Relaxed structures: Zn2SiO4

In Zn2SiO4, one Zn atom in 12 (site 1 of 2) was replaced by Mg, Al or Au. All runs used one cell of 42 atoms, in which the atoms and the lattice relaxed.

Zn2SiO4 (R-3), relaxed in HSE06:
{"group": "R-3", "cell": {"a": 13.988, "c": 9.323}, "sites": [["O", "18f", 0.0031, 0.321, 0.7489], ["O", "18f", 0.0758, 0.2054, 0.8963], ["O", "18f", 0.0808, 0.2072, 0.6073], ["O", "18f", 0.1043, 0.215, 0.2496], ["Si", "18f", 0.0146, 0.2106, 0.7505], ["Zn", "18f", 0.0154, 0.2088, 0.0842], ["Zn", "18f", 0.0217, 0.2139, 0.4183]]}

Mg substituting for Zn (site 1 of 2) in Zn2SiO4 (R-3), 1 in 12, relaxed in r2SCAN:
42
Lattice="6.9752 4.023 3.1024 -6.9721 4.0235 3.0946 0.0021 -8.0447 3.0962" pbc="T T T"
Si 1.256 -2.56 2.32
O -2.231 -1.33 2.323
O 2.289 -1.284 2.324
Si -2.833 0.195 2.316
Si 1.585 2.364 2.32
O -0.034 2.608 2.325
O 0.308 -2.505 3.656
O -2.332 0.983 3.658
O 2.02 1.518 3.655
Zn -1.219 -5.508 3.884
O -2.509 -4.06 3.861
Zn -1.647 -2.316 3.89
Zn 2.837 -0.269 3.887
O 4.778 -0.134 3.867
Zn 5.396 1.704 3.885
Zn -1.185 2.581 3.886
Zn -4.17 3.814 3.88
O -2.268 4.199 3.861
O 1.971 -6.496 4.059
O -6.611 1.546 4.056
O 4.652 4.956 4.06
O -4.641 -4.948 5.229
O 6.612 -1.535 5.24
O -1.967 6.491 5.232
O 2.282 -4.204 5.426
Zn 4.186 -3.81 5.415
Zn 1.193 -2.59 5.405
Zn -5.402 -1.703 5.409
O -4.779 0.134 5.428
Mg -2.842 0.264 5.411
Zn 1.651 2.325 5.405
O 2.516 4.07 5.426
Zn 1.224 5.519 5.412
O -2.021 -1.513 5.645
O 2.331 -0.988 5.64
O -0.306 2.51 5.641
O 0.044 -2.604 6.967
Si -1.577 -2.367 6.969
Si 2.841 -0.183 6.974
O -2.271 1.271 6.962
O 2.236 1.339 6.969
Si -1.258 2.553 6.978

Mg substituting for Zn (site 1 of 2) in Zn2SiO4 (R-3), 1 in 12, relaxed in PBEsol:
42
Lattice="6.9868 4.0269 3.1024 -6.982 4.0272 3.0913 0.0026 -8.052 3.0942" pbc="T T T"
Si 1.255 -2.561 2.32
O -2.229 -1.334 2.318
O 2.301 -1.284 2.321
Si -2.837 0.197 2.311
Si 1.589 2.364 2.318
O -0.039 2.606 2.319
O 0.303 -2.497 3.662
O -2.331 0.99 3.656
O 2.024 1.513 3.659
Zn -1.224 -5.511 3.881
O -2.506 -4.058 3.854
Zn -1.65 -2.313 3.888
Zn 2.842 -0.273 3.885
O 4.78 -0.129 3.863
Zn 5.405 1.704 3.883
Zn -1.18 2.58 3.883
Zn -4.168 3.817 3.876
O -2.266 4.193 3.857
O -6.626 1.55 4.046
O 4.656 4.968 4.048
O 1.983 -6.507 4.05
O -4.644 -4.96 5.232
O 6.629 -1.527 5.246
O -1.976 6.498 5.234
O 2.284 -4.201 5.424
Zn 4.188 -3.817 5.413
Zn 1.192 -2.591 5.402
Zn -5.41 -1.703 5.406
O -4.787 0.13 5.427
Mg -2.847 0.268 5.408
Zn 1.655 2.324 5.402
O 2.515 4.068 5.426
Zn 1.231 5.522 5.412
O -2.019 -1.511 5.636
O 2.332 -0.992 5.631
O -0.301 2.507 5.633
O 0.054 -2.606 6.968
Si -1.576 -2.371 6.965
Si 2.848 -0.184 6.97
O -2.273 1.269 6.966
O 2.237 1.344 6.969
Si -1.258 2.557 6.976

Mg substituting for Zn (site 1 of 2) in Zn2SiO4 (R-3), 1 in 12, relaxed in r2SCAN+D3(BJ):
42
Lattice="6.9531 4.0097 3.0964 -6.9499 4.0106 3.0881 0.0023 -8.0182 3.0896" pbc="T T T"
Si 1.248 -2.556 2.316
O -2.228 -1.323 2.321
O 2.285 -1.287 2.323
Si -2.826 0.201 2.312
Si 1.587 2.353 2.316
O -0.03 2.603 2.323
O 0.301 -2.501 3.65
O 2.02 1.509 3.649
O -2.326 0.988 3.652
Zn -1.203 -5.487 3.876
O -2.496 -4.05 3.854
Zn -1.647 -2.305 3.885
Zn 2.83 -0.275 3.88
O 4.765 -0.127 3.861
Zn 5.372 1.708 3.878
Zn -1.177 2.577 3.879
Zn -4.16 3.79 3.872
O -2.266 4.185 3.854
O -6.596 1.543 4.048
O 1.966 -6.482 4.051
O 4.641 4.946 4.052
O -4.63 -4.937 5.218
O 6.598 -1.532 5.229
O -1.962 6.476 5.221
O 2.281 -4.19 5.414
Zn 4.178 -3.786 5.404
Zn 1.186 -2.587 5.392
Zn -5.377 -1.708 5.397
O -4.766 0.127 5.415
Mg -2.836 0.269 5.399
Zn 1.652 2.316 5.392
O 2.504 4.061 5.413
Zn 1.208 5.499 5.4
O -2.022 -1.502 5.632
O 2.326 -0.994 5.627
O -0.298 2.508 5.628
O 0.04 -2.597 6.949
O -2.263 1.272 6.944
Si -1.578 -2.356 6.953
Si 2.835 -0.189 6.959
O 2.233 1.331 6.951
Si -1.249 2.55 6.963

Mg substituting for Zn (site 1 of 2) in Zn2SiO4 (R-3), 1 in 12, relaxed in HSE06:
42
Lattice="6.9965 4.0348 3.1115 -6.9943 4.0352 3.1062 0.0015 -8.0683 3.1067" pbc="T T T"
Si 1.271 -2.556 2.327
O -2.232 -1.34 2.326
O 2.298 -1.278 2.326
Si -2.84 0.181 2.325
Si 1.576 2.373 2.327
O -0.044 2.61 2.327
O 0.323 -2.499 3.663
O -2.338 0.966 3.668
O 2.009 1.528 3.662
Zn -1.244 -5.535 3.894
O -2.524 -4.065 3.873
Zn -1.643 -2.32 3.904
Zn 2.842 -0.263 3.898
O 4.794 -0.146 3.877
Zn 5.431 1.695 3.896
Zn -1.195 2.58 3.897
Zn -4.18 3.848 3.892
O -2.265 4.218 3.872
O 1.966 -6.503 4.075
O -6.616 1.553 4.073
O 4.657 4.955 4.076
O -4.65 -4.948 5.245
O -1.963 6.499 5.248
O 6.617 -1.548 5.253
O 2.276 -4.221 5.446
Zn 4.193 -3.843 5.433
Zn 1.199 -2.588 5.424
Zn -5.435 -1.693 5.429
O -4.791 0.146 5.45
Mg -2.848 0.257 5.43
Zn 1.646 2.329 5.424
O 2.529 4.074 5.447
Zn 1.247 5.545 5.431
O -2.013 -1.519 5.669
O 2.336 -0.972 5.664
O -0.323 2.501 5.664
O 0.05 -2.604 6.995
Si -1.57 -2.374 6.993
Si 2.847 -0.171 6.998
O -2.282 1.264 6.989
O 2.238 1.348 6.998
Si -1.273 2.547 7.001

Al substituting for Zn (site 1 of 2) in Zn2SiO4 (R-3), 1 in 12, relaxed in r2SCAN:
42
Lattice="6.9526 4.0151 3.0722 -6.988 4.0334 3.1282 -0.0018 -8.0427 3.0926" pbc="T T T"
Si 1.291 -2.576 2.3
O -2.204 -1.328 2.336
O 2.289 -1.286 2.296
Si 1.561 2.378 2.325
O -0.062 2.609 2.347
Si -2.858 0.167 2.374
O 0.335 -2.585 3.626
O 2.015 1.522 3.642
O 4.753 -0.18 3.821
O -2.388 0.887 3.821
O -2.31 4.28 3.824
Zn -1.217 -5.489 3.876
O -2.496 -4.033 3.886
Zn -1.614 -2.315 3.894
Zn 2.801 -0.257 3.875
Zn 5.394 1.667 3.868
Zn -1.234 2.647 3.878
Zn -4.217 3.858 3.898
O 1.937 -6.463 4.048
O -6.596 1.442 4.078
O 4.606 4.989 4.131
O -4.635 -4.948 5.249
O 6.547 -1.65 5.174
O -2 6.539 5.266
O 2.257 -4.187 5.432
Zn 1.182 -2.566 5.402
Zn -5.448 -1.722 5.416
Al -2.876 0.251 5.432
Zn 1.614 2.298 5.39
Zn 1.189 5.522 5.376
Zn 4.154 -3.784 5.461
O -4.659 0.145 5.461
O 2.475 4.052 5.452
O 2.345 -0.994 5.63
O -0.343 2.497 5.611
O -2.132 -1.373 5.661
O -2.329 1.207 6.83
O -0.019 -2.493 6.924
Si -1.302 2.525 6.929
Si -1.634 -2.284 6.982
Si 2.83 -0.182 6.968
O 2.215 1.337 6.964

Al substituting for Zn (site 1 of 2) in Zn2SiO4 (R-3), 1 in 12, relaxed in PBEsol:
42
Lattice="6.9684 4.02 3.0731 -7 4.0369 3.1226 -0.0012 -8.05 3.089" pbc="T T T"
Si 1.291 -2.573 2.302
O -2.204 -1.33 2.328
O 2.309 -1.287 2.295
Si 1.563 2.374 2.323
O -0.069 2.601 2.339
Si -2.867 0.171 2.364
O 0.328 -2.569 3.632
O 2.017 1.514 3.647
O 4.764 -0.173 3.819
O -2.388 0.9 3.812
O -2.306 4.273 3.817
Zn -1.225 -5.492 3.87
O -2.495 -4.031 3.883
Zn -1.622 -2.31 3.889
Zn 2.815 -0.259 3.873
Zn 5.408 1.669 3.866
Zn -1.229 2.647 3.875
Zn -4.212 3.86 3.892
O 1.95 -6.478 4.038
O -6.612 1.45 4.067
O 4.611 5 4.113
O -4.642 -4.958 5.249
O 6.572 -1.646 5.182
O -2.006 6.547 5.268
O 2.256 -4.187 5.428
Zn 1.184 -2.567 5.399
Zn -5.455 -1.722 5.411
Al -2.883 0.258 5.426
Zn 1.621 2.299 5.386
O 2.474 4.054 5.45
Zn 1.198 5.529 5.376
Zn 4.152 -3.793 5.453
O -4.672 0.139 5.459
O -2.126 -1.371 5.647
O 2.35 -0.997 5.62
O -0.335 2.486 5.601
O -2.333 1.205 6.838
O -0.006 -2.494 6.924
Si -1.298 2.529 6.926
Si -1.631 -2.288 6.974
Si 2.84 -0.181 6.963
O 2.22 1.346 6.961

Al substituting for Zn (site 1 of 2) in Zn2SiO4 (R-3), 1 in 12, relaxed in r2SCAN+D3(BJ):
42
Lattice="6.928 3.9966 3.0655 -6.9689 4.0235 3.123 0.0028 -8.0134 3.0855" pbc="T T T"
Si 1.282 -2.575 2.295
O -2.198 -1.317 2.333
O 2.282 -1.29 2.295
Si 1.562 2.367 2.321
O -0.058 2.604 2.346
Si -2.851 0.176 2.369
O 0.328 -2.586 3.619
O 2.015 1.512 3.635
O 4.739 -0.176 3.813
O -2.382 0.895 3.814
O -2.312 4.265 3.819
Zn -1.196 -5.461 3.868
O -2.481 -4.018 3.882
Zn -1.611 -2.298 3.89
Zn 2.792 -0.264 3.869
Zn 5.369 1.669 3.859
Zn -1.233 2.641 3.869
Zn -4.212 3.837 3.892
O 1.935 -6.447 4.039
O -6.584 1.438 4.07
O 4.591 4.978 4.123
O -4.62 -4.934 5.239
O 6.531 -1.65 5.162
O -1.999 6.526 5.255
O 2.261 -4.172 5.418
Zn 4.151 -3.756 5.448
Zn 1.175 -2.563 5.389
Zn -5.426 -1.722 5.404
O -4.649 0.139 5.449
Al -2.871 0.256 5.42
Zn 1.609 2.285 5.377
O 2.46 4.039 5.441
Zn 1.17 5.498 5.365
O -2.13 -1.363 5.647
O 2.343 -1.001 5.618
O -0.339 2.494 5.597
O -2.326 1.209 6.815
O -0.021 -2.485 6.906
O 2.21 1.328 6.947
Si -1.297 2.523 6.914
Si -1.634 -2.271 6.967
Si 2.824 -0.189 6.954

Au substituting for Zn (site 1 of 2) in Zn2SiO4 (R-3), 1 in 12, spin-polarized, relaxed in r2SCAN:
42
Lattice="7.0724 3.8927 3.1585 -7.1358 4.0718 3.0687 0.1233 -7.9586 3.1051" pbc="T T T"
Si 1.313 -2.417 2.334
O -2.242 -1.277 2.315
O 2.416 -1.228 2.336
Si -2.917 0.225 2.301
Si 1.522 2.289 2.314
O -0.095 2.56 2.308
O -2.452 1.082 3.584
O 0.422 -2.383 3.7
O 1.97 1.449 3.652
O -2.264 4.235 3.826
Zn -1.232 -5.403 3.911
O -2.478 -3.889 3.863
Zn -1.523 -2.191 3.86
Zn 2.967 -0.262 3.923
O 4.914 -0.154 3.874
Zn 5.554 1.676 3.941
Zn -1.243 2.53 3.917
Zn -4.169 3.886 3.857
O 2.045 -6.479 4.052
O -6.723 1.767 4.055
O 4.626 4.841 4.072
O -4.565 -4.815 5.234
O -1.926 6.487 5.24
O 6.676 -1.606 5.289
O -5.059 0.214 5.334
O 2.376 -4.208 5.416
Zn -5.635 -1.702 5.383
Zn 1.594 2.226 5.42
Zn 4.293 -3.878 5.457
Zn 1.321 -2.566 5.456
Au -3.137 -0.293 5.535
O 2.531 3.928 5.459
Zn 1.316 5.424 5.53
O -1.451 -1.404 5.679
O 2.475 -0.979 5.685
O -0.358 2.457 5.672
Si -1.32 -2.325 7.049
Si 2.968 -0.175 7.023
O -2.435 1.325 7.027
O 2.265 1.311 7.015
Si -1.346 2.534 6.98
O 0.265 -2.687 7.103

Au substituting for Zn (site 1 of 2) in Zn2SiO4 (R-3), 1 in 12, spin-polarized, relaxed in PBEsol:
42
Lattice="7.0707 3.9155 3.1596 -7.126 4.084 3.0661 0.1179 -7.9829 3.0908" pbc="T T T"
Si 1.309 -2.411 2.327
O -2.241 -1.293 2.308
O 2.408 -1.208 2.332
Si -2.915 0.216 2.302
Si 1.526 2.305 2.317
O -0.101 2.564 2.311
O -2.442 1.07 3.601
O 0.411 -2.389 3.697
O 1.98 1.456 3.656
O -2.469 -3.912 3.849
O -2.263 4.24 3.824
Zn -1.229 -5.43 3.891
Zn -1.535 -2.208 3.854
Zn 2.969 -0.258 3.92
O 4.91 -0.14 3.872
Zn 5.547 1.685 3.937
Zn -1.245 2.538 3.915
Zn -4.17 3.912 3.851
O 2.05 -6.484 4.031
O -6.721 1.781 4.039
O 4.629 4.866 4.072
O -4.563 -4.84 5.228
O -1.937 6.512 5.243
O 6.698 -1.59 5.287
O -5.037 0.234 5.311
O 2.369 -4.206 5.41
Zn 4.286 -3.88 5.438
Zn 1.316 -2.567 5.443
Zn -5.598 -1.682 5.362
Zn 1.598 2.24 5.411
Au -3.129 -0.293 5.504
O 2.523 3.946 5.462
Zn 1.32 5.449 5.525
O -1.454 -1.399 5.658
O 2.468 -0.983 5.67
O -0.347 2.477 5.656
Si -1.331 -2.329 7.034
Si 2.967 -0.174 7.011
O -2.431 1.346 7.026
O 2.26 1.319 7
Si -1.333 2.554 6.976
O 0.263 -2.685 7.086

Au substituting for Zn (site 1 of 2) in Zn2SiO4 (R-3), 1 in 12, spin-polarized, relaxed in r2SCAN+D3(BJ):
42
Lattice="7.0553 3.8573 3.1499 -7.1294 4.0537 3.0614 0.1332 -7.9095 3.1027" pbc="T T T"
Si 1.314 -2.417 2.333
O -2.234 -1.252 2.318
O 2.426 -1.241 2.335
Si -2.922 0.242 2.298
Si 1.514 2.258 2.307
O -0.097 2.544 2.303
O -2.474 1.107 3.578
O 1.959 1.42 3.644
O 0.423 -2.376 3.696
O -2.267 4.224 3.81
Zn -1.217 -5.357 3.907
O -2.461 -3.852 3.859
Zn -1.512 -2.155 3.861
Zn 2.969 -0.273 3.916
O 4.91 -0.153 3.862
Zn 5.543 1.674 3.938
Zn -1.243 2.526 3.906
Zn -4.159 3.848 3.85
O 2.035 -6.467 4.047
O -6.716 1.761 4.05
O 4.603 4.816 4.06
O -4.546 -4.788 5.225
O -1.913 6.466 5.231
O 6.657 -1.623 5.275
O -5.061 0.194 5.322
O 2.382 -4.195 5.401
Zn 4.288 -3.853 5.45
Zn 1.322 -2.563 5.446
Zn -5.637 -1.715 5.377
Zn 1.584 2.195 5.407
O 2.514 3.893 5.44
Au -3.136 -0.296 5.53
Zn 1.299 5.38 5.521
O -1.425 -1.363 5.674
O 2.485 -0.991 5.673
O -0.36 2.436 5.656
Si -1.307 -2.294 7.036
Si 2.972 -0.185 7.009
O -2.453 1.318 6.997
O 2.261 1.294 6.999
Si -1.35 2.517 6.957
O 0.271 -2.676 7.088

Au substituting for Zn (site 1 of 2) in Zn2SiO4 (R-3), 1 in 12, spin-polarized, relaxed in HSE06:
42
Lattice="7.0844 3.915 3.1619 -7.1496 4.0844 3.0892 0.1138 -7.9975 3.1221" pbc="T T T"
Si 1.315 -2.42 2.342
O -2.251 -1.304 2.312
O 2.4 -1.215 2.338
Si -2.912 0.203 2.309
Si 1.521 2.314 2.323
O -0.095 2.571 2.31
O -2.426 1.045 3.589
O 0.423 -2.381 3.706
O 1.967 1.476 3.663
Zn -1.259 -5.45 3.929
O -2.499 -3.92 3.885
Zn -1.527 -2.222 3.865
Zn 2.952 -0.252 3.936
O 4.91 -0.178 3.886
Zn 5.571 1.657 3.94
Zn -1.248 2.524 3.928
Zn -4.187 3.922 3.877
O -2.264 4.24 3.852
O 2.048 -6.479 4.075
O -6.726 1.751 4.077
O 4.637 4.842 4.084
O -4.589 -4.822 5.261
O 6.671 -1.616 5.303
O -1.939 6.49 5.255
O 2.362 -4.221 5.45
Zn -5.661 -1.691 5.42
O -5.053 0.234 5.391
Zn 1.595 2.245 5.448
Zn 4.292 -3.918 5.486
Zn 1.313 -2.565 5.479
O 2.544 3.95 5.485
Zn 1.33 5.461 5.54
Au -3.124 -0.246 5.575
O -1.503 -1.448 5.702
O 2.454 -0.954 5.713
O -0.373 2.452 5.704
Si -1.359 2.528 7.012
O 0.251 -2.684 7.13
Si -1.339 -2.353 7.077
Si 2.957 -0.16 7.054
O -2.429 1.299 7.067
O 2.27 1.333 7.058
